Computed properties of C10H8BrSb3O2 (P21/m)

C10H8BrSb3O2 was modelled from C10H8BrN3O2 (P21/m) by replacing N by Sb.

Structure relaxed by r2SCAN+D3(BJ) in our DFT code. Also run on that structure: the hybrid HSE06+D3(BJ) (our DFT code).

Computing times, on virtual CPUs of a shared AMD EPYC server
Method | k-points | One run
r2SCAN+D3(BJ) (our DFT code) | 3×3×2 | 51 s on 2 CPUs
r2SCAN+D3(BJ) (VASP) | 3×3×2 | not given
r2SCAN+rVV10 (VASP) | 3×3×2 | not given
TASK (VASP) | 3×3×2 | not given
B1WC (VASP) | 2×2×1 | not given
HSE06+D3(BJ) (our DFT code) | 3×3×2 | 2.3 min on 4 CPUs
One run is the wall time to compute the 48-atom cell from scratch, at fixed geometry with those k-points, plus any analysis of its bands, orbitals and charges, which differs between methods. Semilocal runs correct the energies, forces and stresses of HSE06+D3(BJ) (our DFT code) for a coarse k-mesh, and a single run's time leaves them out.

An atom moved by 2.6 Å as the cell relaxed, so its bonds may not be those that it was built with. The cell's proportions changed by 31% as it relaxed. A machine-learned potential finds that this structure, once disturbed, distorts and gains at least 108 meV per atom. Spin-orbit coupling is left out of the properties listed below, though the crystal holds Sb. The formation energy's elemental references include the Br2 molecule and diamond-cubic C. The HSE06+D3(BJ) k-mesh is coarse, which can put its gap about 0.05 eV off.

data_C10H8BrSb3O2
_symmetry_space_group_name_H-M 'P21/m'
_symmetry_Int_Tables_number 11
_cell_length_a 8.436
_cell_length_b 6.537
_cell_length_c 12.321
_cell_angle_alpha 90
_cell_angle_beta 98.53
_cell_angle_gamma 90
loop_
_atom_site_label
_atom_site_fract_x
_atom_site_fract_y
_atom_site_fract_z
H1 0.9311 0.0783 0.1202
H2 0.3069 0.5775 0.0239
H3 0.4217 0.25 0.1017
H4 0.3679 0.25 0.7523
H5 0.4981 0.6135 0.1537
C1 0.0536 0.25 0.875
C2 0.1195 0.0641 0.9136
C3 0.2532 0.0664 0.9946
C4 0.3193 0.25 0.0367
C5 0.3944 0.75 0.2863
C6 0.5091 0.75 0.2052
C7 0.2267 0.75 0.4884
C8 0.1018 0.75 0.4048
Sb1 0.1519 0.75 0.2485
Sb2 0.5338 0.25 0.5459
Sb3 0.7952 0.25 0.3464
O1 0.0169 0.75 0.7114
O2 0.5986 0.25 0.2611
Br1 0.1185 0.25 0.5735

Band gap (eV): r2SCAN+D3(BJ) gives 0.49, HSE06+D3(BJ) gives 0.79
Formation energy (eV/atom): r2SCAN+D3(BJ) gives 0.176
Volume per atom (Å³): r2SCAN+D3(BJ) gives 14.00
Harmonic-mean hole mass (m_e): r2SCAN+D3(BJ) gives 0.65, HSE06+D3(BJ) gives 0.67

In r2SCAN+D3(BJ) the gap is direct; the valence edge is mainly Sb p and C p. rVV10 in our DFT code disagrees on the band gap, giving 0.00 eV. The machine-learned potential MACE-MPA-0+D3(BJ) has no result, as it relaxes the crystal to another structure.

At 0 K, rVV10 in our DFT code finds it unstable, with imaginary vibration at the zone centre (down to 195i cm⁻¹). In r2SCAN+D3(BJ) it is unstable against its elements.